Hexagonal LaAgCu from first principles

The starting structure is that of LaCu2 (P6/mmm), with half of the Cu replaced by Ag in one ordered arrangement.

Method
Structure relaxed by PBE in the program VASP.

Computing times, on virtual CPUs of a shared server
Method | k-points | One run
PBE (VASP) | 9×9×9 | 2 min on 1 CPU
One run is the wall time to compute the 3-atom cell from scratch, at fixed geometry with those k-points, plus any analysis of its bands, orbitals and charges, which differs between methods.

The density of states is a broadened average over interpolated bands, and can be 20% or more from the value at the Fermi level itself. The Fermi velocity is from interpolated bands, which at times puts it 10 to 20% too low. The k-mesh alone can make changes of about 3% in the density of states, so its trend here is hardly resolved.

Structure
{"space_group": "P-6m2 (No. 187)", "abc_angstrom": [4.58, 4.58, 3.836], "angles": [90, 90, 120], "sites": [["Cu", "1b", 0, 0, 0.5], ["Ag", "1d", 0.3333, 0.6667, 0.5], ["La", "1e", 0.6667, 0.3333, 0]]}

Properties
Method | Formation energy (eV/atom) | Volume per atom (Å³) | Density of states at E_F (states/eV per atom) | Mean Fermi velocity (10⁵ m/s)
PBE | −0.242 | 23.23 | 0.72 | 4.8

It has no band gap in PBE. The machine-learned potential PET-OMAD-S has no result, as it relaxes the parent to another structure.